Y2PtZn (P4/mmm)

The starting structure is that of YCu (Pm-3m), with Cu replaced by equal parts of Pt and Zn in one ordered arrangement.

The geometry is from PBE (VASP, 450 eV cutoff) under symmetry constraints. Values from the machine-learned potential SevenNet-l3i5, r2SCAN (our DFT code) and PBEsol (our DFT code) follow a separate relaxation.

Computing times, on virtual CPUs of a shared Intel Xeon (Granite Rapids) server
Method | k-points | One run
PBE (VASP) | 10×10×5 | not given
PBEsol (our DFT code) | 10×10×5 | 8.5 s on 1 CPU
r2SCAN (our DFT code) | 10×10×5 | 19 s on 1 CPU
SevenNet-l3i5 | n/a | under 1 s on 1 CPU
One run is the wall time to compute the 4-atom cell from scratch, at fixed geometry with those k-points, plus any analysis of its bands, orbitals and charges, which differs between methods.

The density of states is a broadened average over interpolated bands, and can be 20% or more from the value at the Fermi level itself. The Fermi velocity is from interpolated bands, which at times puts it 10 to 20% too low.

Property | Method and value
Formation energy (eV/atom) | PBE gives −0.801, SevenNet-l3i5 gives −0.831, r2SCAN gives −0.866, PBEsol gives −0.779
Volume per atom (Å³) | PBE gives 22.16, SevenNet-l3i5 gives 22.40, r2SCAN gives 21.88, PBEsol gives 21.20
Bulk modulus (GPa) | PBE gives 78, SevenNet-l3i5 gives 83, PBEsol gives 87
Density of states at E_F (states/eV per atom) | PBE gives 0.60, r2SCAN gives 0.53, PBEsol gives 0.61
Shear modulus (GPa) | PBE gives 36, SevenNet-l3i5 gives 22, PBEsol gives 39
Debye temperature from elasticity (K) | PBE gives 249, SevenNet-l3i5 gives 197, PBEsol gives 257
Highest phonon at Γ (cm⁻¹) | PBE gives 181, SevenNet-l3i5 gives 175, r2SCAN gives 188, PBEsol gives 188
Mean Fermi velocity (10⁵ m/s) | PBE gives 4.6, r2SCAN gives 5.1, PBEsol gives 4.6

It has no band gap in PBE.

At 0 K, PBE finds no imaginary vibration at the zone centre.

The crystal is tetragonal (P4/mmm). Its primitive cell in extended XYZ format, in Å:
4
Lattice="-3.5535 0 0 0 -3.5535 0 0 0 7.0205" pbc="T T T"
Zn -1.777 -1.777 0
Y 0 0 5.19
Y 0 0 1.831
Pt -1.777 -1.777 3.51